Relaxed structures: Ir2CuAl4

In Ir2CuAl4, every Cu atom was replaced by Ti or Pt. Each began in the structure of Ir2CuAl4, and the atoms and the lattice relaxed within its symmetry.

Ir2CuAl4 (R-3m), relaxed in r2SCAN+rVV10+SOC:
{"group": "R-3m", "cell": {"a": 4.201, "c": 19.922}, "sites": [["Al", "6c", 0, 0, 0.1305], ["Al", "6c", 0, 0, 0.3872], ["Cu", "3a", 0, 0, 0], ["Ir", "6c", 0, 0, 0.256]]}

Ir2CuAl4 (R-3m), relaxed in HSEsol:
{"group": "R-3m", "cell": {"a": 4.194, "c": 19.763}, "sites": [["Al", "6c", 0, 0, 0.1309], ["Al", "6c", 0, 0, 0.389], ["Cu", "3a", 0, 0, 0], ["Ir", "6c", 0, 0, 0.2567]]}

Ir2TiAl4 (R-3m), relaxed in PBEsol:
{"group": "R-3m", "cell": {"a": 4.264, "c": 20.313}, "sites": [["Al", "6c", 0, 0, 0.1331], ["Al", "6c", 0, 0, 0.392], ["Ir", "6c", 0, 0, 0.2569], ["Ti", "3a", 0, 0, 0]]}

Ir2TiAl4 (R-3m), relaxed in r2SCAN+rVV10+SOC:
{"group": "R-3m", "cell": {"a": 4.262, "c": 20.341}, "sites": [["Al", "6c", 0, 0, 0.1333], ["Al", "6c", 0, 0, 0.3926], ["Ir", "6c", 0, 0, 0.2567], ["Ti", "3a", 0, 0, 0]]}

Ir2TiAl4 (R-3m), relaxed in HSE06:
{"group": "R-3m", "cell": {"a": 4.265, "c": 20.298}, "sites": [["Al", "6c", 0, 0, 0.1337], ["Al", "6c", 0, 0, 0.3942], ["Ir", "6c", 0, 0, 0.2573], ["Ti", "3a", 0, 0, 0]]}

Ir2TiAl4 (R-3m), relaxed in HSEsol:
{"group": "R-3m", "cell": {"a": 4.244, "c": 20.179}, "sites": [["Al", "6c", 0, 0, 0.1336], ["Al", "6c", 0, 0, 0.394], ["Ir", "6c", 0, 0, 0.2575], ["Ti", "3a", 0, 0, 0]]}

Ir2PtAl4 (R-3m), relaxed in PBEsol:
{"group": "R-3m", "cell": {"a": 4.212, "c": 20.333}, "sites": [["Al", "6c", 0, 0, 0.1315], ["Al", "6c", 0, 0, 0.3868], ["Ir", "6c", 0, 0, 0.2542], ["Pt", "3a", 0, 0, 0]]}

Ir2PtAl4 (R-3m), relaxed in r2SCAN+rVV10+SOC:
{"group": "R-3m", "cell": {"a": 4.205, "c": 20.322}, "sites": [["Al", "6c", 0, 0, 0.1315], ["Al", "6c", 0, 0, 0.3869], ["Ir", "6c", 0, 0, 0.2541], ["Pt", "3a", 0, 0, 0]]}

Ir2PtAl4 (R-3m), relaxed in HSE06:
{"group": "R-3m", "cell": {"a": 4.206, "c": 20.35}, "sites": [["Al", "6c", 0, 0, 0.1319], ["Al", "6c", 0, 0, 0.3874], ["Ir", "6c", 0, 0, 0.2544], ["Pt", "3a", 0, 0, 0]]}

Ir2PtAl4 (R-3m), relaxed in HSEsol:
{"group": "R-3m", "cell": {"a": 4.186, "c": 20.23}, "sites": [["Al", "6c", 0, 0, 0.1318], ["Al", "6c", 0, 0, 0.3874], ["Ir", "6c", 0, 0, 0.2546], ["Pt", "3a", 0, 0, 0]]}

Ir2TiAl4 (R-3m), held on the lattice of Ir2CuAl4, relaxed in r2SCAN:
{"group": "R-3m", "cell": {"a": 4.212, "c": 19.965}, "sites": [["Al", "6c", 0, 0, 0.1332], ["Al", "6c", 0, 0, 0.3933], ["Ir", "6c", 0, 0, 0.2568], ["Ti", "3a", 0, 0, 0]]}

Ir2TiAl4 (R-3m), held on the lattice of Ir2CuAl4, relaxed in PBEsol:
{"group": "R-3m", "cell": {"a": 4.207, "c": 19.941}, "sites": [["Al", "6c", 0, 0, 0.1331], ["Al", "6c", 0, 0, 0.3928], ["Ir", "6c", 0, 0, 0.257], ["Ti", "3a", 0, 0, 0]]}

Ir2TiAl4 (R-3m), held on the lattice of Ir2CuAl4, relaxed in r2SCAN+rVV10+SOC:
{"group": "R-3m", "cell": {"a": 4.201, "c": 19.923}, "sites": [["Al", "6c", 0, 0, 0.1332], ["Al", "6c", 0, 0, 0.3935], ["Ir", "6c", 0, 0, 0.2569], ["Ti", "3a", 0, 0, 0]]}

Ir2TiAl4 (R-3m), held on the lattice of Ir2CuAl4, relaxed in HSE06:
{"group": "R-3m", "cell": {"a": 4.217, "c": 19.885}, "sites": [["Al", "6c", 0, 0, 0.1336], ["Al", "6c", 0, 0, 0.395], ["Ir", "6c", 0, 0, 0.2575], ["Ti", "3a", 0, 0, 0]]}

Ir2TiAl4 (R-3m), held on the lattice of Ir2CuAl4, relaxed in HSEsol:
{"group": "R-3m", "cell": {"a": 4.194, "c": 19.764}, "sites": [["Al", "6c", 0, 0, 0.1335], ["Al", "6c", 0, 0, 0.3948], ["Ir", "6c", 0, 0, 0.2576], ["Ti", "3a", 0, 0, 0]]}
